Relaxed structures: NdTiGe

Films of NdTiGe were cut with (001) or (100) faces. Each has the bulk's composition, and bare surfaces. The in-plane lattice was held at the bulk's, and all atoms relaxed.

NdTiGe (P4/nmm), spin-polarized, relaxed in PBEsol (VASP):
{"group": "P4/nmm", "origin": 2, "cell": {"a": 4.058, "c": 7.801}, "sites": [["Ge", "2c", 0.25, 0.25, 0.2241], ["Nd", "2c", 0.25, 0.25, 0.6532], ["Ti", "2a", 0.25, 0.75, 0]]}

NdTiGe (P4/nmm), spin-polarized, relaxed in r2SCAN (our DFT code) (doubtful):
{"group": "P4/nmm", "origin": 2, "cell": {"a": 4.152, "c": 7.924}, "sites": [["Ge", "2c", 0.25, 0.25, 0.2206], ["Nd", "2c", 0.25, 0.25, 0.6486], ["Ti", "2a", 0.25, 0.75, 0]]}

The (001) surface of NdTiGe (P4/nmm), 7.8 Å film, spin-polarized, relaxed in PBEsol (VASP):
6
Lattice="4.0576 0 0 0 4.0576 0 0 0 18.4099" pbc="T T F"
Nd 0 2.029 6.52
Ge 2.029 0 7.426
Ti 0 0 9.205
Ti 2.029 2.029 9.205
Ge 0 2.029 10.984
Nd 2.029 0 11.89

The (001) surface of NdTiGe (P4/nmm), 7.8 Å film, spin-polarized, relaxed in r2SCAN (our DFT code):
6
Lattice="4.1518 0 0 0 4.1518 0 0 0 18.4099" pbc="T T F"
Nd 0 2.076 6.508
Ge 2.076 0 7.411
Ti 0 0 9.205
Ti 2.076 2.076 9.205
Ge 0 2.076 10.999
Nd 2.076 0 11.902
